Relaxed structures: Zn2STe

In Zn2STe, one Zn atom in 14 (next to 3 S and 1 Te) was replaced by Al, Cu or In. All runs used one cell of 28 atoms, in which the atoms and the lattice relaxed.

Al substituting for Zn (next to 3 S and 1 Te) in Zn2STe (R3m), 1 in 14, relaxed in PBEsol (VASP):
{"group": "R3", "cell": {"a": 10.811, "c": 19.785}, "sites": [["Al", "3a", 0, 0, 0.3327], ["S", "3a", 0, 0, 0.6949], ["S", "9b", 0.0469, 0.2323, 0.3611], ["S", "9b", 0.1459, 0.7159, 0.6958], ["Te", "3a", 0, 0, 0.1982], ["Te", "9b", 0.0456, 0.2374, 0.8632], ["Te", "9b", 0.1424, 0.7147, 0.1977], ["Zn", "3a", 0, 0, 0.8115], ["Zn", "9b", 0.0475, 0.2358, 0.4792], ["Zn", "9b", 0.0498, 0.2359, 0.9969], ["Zn", "9b", 0.1397, 0.708, 0.3311], ["Zn", "9b", 0.1418, 0.7158, 0.8125]]}

Cu substituting for Zn (next to 3 S and 1 Te) in Zn2STe (R3m), 1 in 14, relaxed in PBEsol (VASP):
{"group": "R3", "cell": {"a": 10.573, "c": 20.043}, "sites": [["Cu", "3a", 0, 0, 0.095], ["S", "3a", 0, 0, 0.7329], ["S", "9b", 0.0464, 0.8084, 0.3998], ["S", "9b", 0.1455, 0.4322, 0.7335], ["Te", "3a", 0, 0, 0.2245], ["Te", "9b", 0.0478, 0.8095, 0.8966], ["Te", "9b", 0.143, 0.4271, 0.2298], ["Zn", "3a", 0, 0, 0.6183], ["Zn", "9b", 0.0455, 0.8136, 0.2852], ["Zn", "9b", 0.0526, 0.811, 0.7642], ["Zn", "9b", 0.1389, 0.4253, 0.0975], ["Zn", "9b", 0.1426, 0.428, 0.6198]]}

In substituting for Zn (next to 3 S and 1 Te) in Zn2STe (R3m), 1 in 14, spin-polarized, relaxed in PBEsol (VASP):
{"group": "R3", "cell": {"a": 10.854, "c": 19.847}, "sites": [["In", "3a", 0, 0, 0.3387], ["S", "3a", 0, 0, 0.6956], ["S", "9b", 0.0545, 0.2681, 0.3636], ["S", "9b", 0.1382, 0.7086, 0.6952], ["Te", "3a", 0, 0, 0.1928], ["Te", "9b", 0.0503, 0.2373, 0.8653], ["Te", "9b", 0.145, 0.7141, 0.1955], ["Zn", "3a", 0, 0, 0.8122], ["Zn", "9b", 0.0384, 0.2286, 0.9974], ["Zn", "9b", 0.0495, 0.2444, 0.4796], ["Zn", "9b", 0.1397, 0.7139, 0.8119], ["Zn", "9b", 0.1451, 0.7082, 0.3284]]}
